Crystal record: CuCrS2 (P-3m1)

CuCrS2 was modelled from LiVS2 (P-3m1) by replacing Li by Cu, then replacing V by Cr.

The geometry is from PBE (Quantum ESPRESSO, 45 Ry cutoff) under symmetry constraints. Single-point runs followed with the hybrid HSE06 (our DFT code). Values from the machine-learned potential PET-OMat-S and r2SCAN (our DFT code) follow a separate relaxation.

Computing times, on virtual CPUs of a shared Intel Xeon (Granite Rapids) server
Method | k-points | One run
PBE (Quantum ESPRESSO) | 12×12×6 | not given
r2SCAN (our DFT code) | 12×12×6 | 92 s on 1 CPU
HSE06 (our DFT code) | 7×7×4 | 1.9 min on 2 CPUs
PET-OMat-S | n/a | under 1 s on 1 CPU
One run is the wall time to compute the 4-atom cell from scratch, at fixed geometry with those k-points, plus any analysis of its bands, orbitals and charges, which differs between methods.

A machine-learned potential finds that this structure, once disturbed, distorts and gains at least 26 meV per atom. The HSE06 k-mesh misses a band edge, which was reached by a step of 0.12 eV along the PBE bands. The formation energy's elemental references include the S8 molecule. The spins were started parallel, and another order may lie lower.

The crystal is trigonal (P-3m1). Its primitive cell in POSCAR format:
CuCrS2
1.0
3.5157 0 0
-1.7579 3.0447 0
0 0 5.6649
Cu S Cr
1 2 1
Direct
0 0 0.5
0.3333 0.6667 0.7632
0.6667 0.3333 0.2368
0 0 0

Property | PBE | HSE06 | PET-OMat-S | r2SCAN
Band gap (eV) | 0.18 | 1.20 | n/a | 0.52
Formation energy (eV/atom) | −0.451 | n/a | −0.451 | −0.712
Spin moment per atom (μB) | 0.75 | 0.75 | n/a | 0.75
Volume per atom (Å³) | 15.16 | n/a | 15.22 | 15.10

The PBE gap is so narrow that the bands may be crossed or inverted.

A sample of this composition has been made, with a cell that fits R3m (Kanematsu et al., 2021).

At 0 K, PET-OMat-S finds almost no stiffness against one strain.